Relaxed structures: InGa2NAs2

In InGa2NAs2, every In atom was replaced by Al or Sb. Each began in the structure of InGa2NAs2, and the atoms and the lattice relaxed within its symmetry.

InGa2NAs2 (Imm2), relaxed in PBEsol (VASP):
{"group": "Imm2", "cell": {"a": 3.79, "b": 3.89, "c": 16.215}, "sites": [["As", "2a", 0, 0, 0.0831], ["As", "2a", 0, 0, 0.4043], ["Ga", "2b", 0, 0.5, 0.3159], ["Ga", "2b", 0, 0.5, 0.9959], ["In", "2b", 0, 0.5, 0.6913], ["N", "2a", 0, 0, 0.7595]]}

InGa2NAs2 (Imm2), relaxed in mBEEF (VASP):
{"group": "Imm2", "cell": {"a": 3.814, "b": 3.901, "c": 16.27}, "sites": [["As", "2a", 0, 0, 0.0835], ["As", "2a", 0, 0, 0.4049], ["Ga", "2b", 0, 0.5, 0.3161], ["Ga", "2b", 0, 0.5, 0.9965], ["In", "2b", 0, 0.5, 0.6901], ["N", "2a", 0, 0, 0.7589]]}

AlGa2NAs2 (Imm2), relaxed in r2SCAN (VASP):
{"group": "Imm2", "cell": {"a": 3.703, "b": 3.781, "c": 15.483}, "sites": [["Al", "2a", 0, 0, 0.307], ["As", "2b", 0, 0.5, 0.0943], ["As", "2b", 0, 0.5, 0.403], ["Ga", "2a", 0, 0, 0.6914], ["Ga", "2a", 0, 0, 0.999], ["N", "2b", 0, 0.5, 0.7554]]}

AlGa2NAs2 (Imm2), relaxed in mBEEF (VASP):
{"group": "Imm2", "cell": {"a": 3.694, "b": 3.769, "c": 15.558}, "sites": [["Al", "2b", 0, 0.5, 0.3075], ["As", "2a", 0, 0, 0.0941], ["As", "2a", 0, 0, 0.403], ["Ga", "2b", 0, 0.5, 0.691], ["Ga", "2b", 0, 0.5, 0.9987], ["N", "2a", 0, 0, 0.7558]]}

SbGa2NAs2 (Imm2), unstable to distortion according to a learned potential, relaxed in PBEsol (VASP):
{"group": "Imm2", "cell": {"a": 3.684, "b": 4.132, "c": 16.248}, "sites": [["As", "2b", 0, 0.5, 0.0793], ["As", "2b", 0, 0.5, 0.4022], ["Ga", "2a", 0, 0, 0.3163], ["Ga", "2a", 0, 0, 0.9953], ["N", "2b", 0, 0.5, 0.755], ["Sb", "2a", 0, 0, 0.7018]]}

SbGa2NAs2 (Imm2), unstable to distortion according to a learned potential, relaxed in mBEEF (VASP):
{"group": "Imm2", "cell": {"a": 3.717, "b": 4.127, "c": 16.296}, "sites": [["As", "2a", 0, 0, 0.0806], ["As", "2a", 0, 0, 0.4034], ["Ga", "2b", 0, 0.5, 0.3155], ["Ga", "2b", 0, 0.5, 0.9949], ["N", "2a", 0, 0, 0.7543], ["Sb", "2b", 0, 0.5, 0.7012]]}
